Relaxed structures: Nb3Ga

One point defect at a time was put into Nb3Ga: Ga vacancy; Ga-on-Nb antisite. The perfect cell has 32 atoms. Its lattice was held, and the atoms relaxed.

A neutral Ga-on-Nb antisite in Nb3Ga (Pm-3n), 32-atom cell, relaxed in r2SCAN (VASP):
{"group": "I-4m2", "cell": {"a": 10.32, "c": 10.32}, "sites": [["Ga", "2a", 0, 0, 0], ["Ga", "8i", 0, 0.2512, 0.3766], ["Ga", "8i", 0, 0.253, 0.87], ["Nb", "2b", 0, 0, 0.5], ["Nb", "2c", 0, 0.5, 0.25], ["Nb", "2d", 0, 0.5, 0.75], ["Nb", "4e", 0, 0, 0.2564], ["Nb", "4f", 0, 0.5, 0.5056], ["Nb", "16j", 0.1227, 0.2509, 0.1274], ["Nb", "16j", 0.1283, 0.2496, 0.6252]]}

A neutral Ga-on-Nb antisite in Nb3Ga (Pm-3n), 32-atom cell, relaxed in PBE (VASP):
{"group": "I-4m2", "cell": {"a": 10.356, "c": 10.356}, "sites": [["Ga", "2b", 0, 0, 0.5], ["Ga", "8i", 0, 0.2508, 0.8763], ["Ga", "8i", 0, 0.2534, 0.3704], ["Nb", "2a", 0, 0, 0], ["Nb", "2c", 0, 0.5, 0.25], ["Nb", "2d", 0, 0.5, 0.75], ["Nb", "4e", 0, 0, 0.2441], ["Nb", "4f", 0, 0.5, 0.0044], ["Nb", "16j", 0.1233, 0.2511, 0.6274], ["Nb", "16j", 0.1275, 0.2496, 0.1252]]}
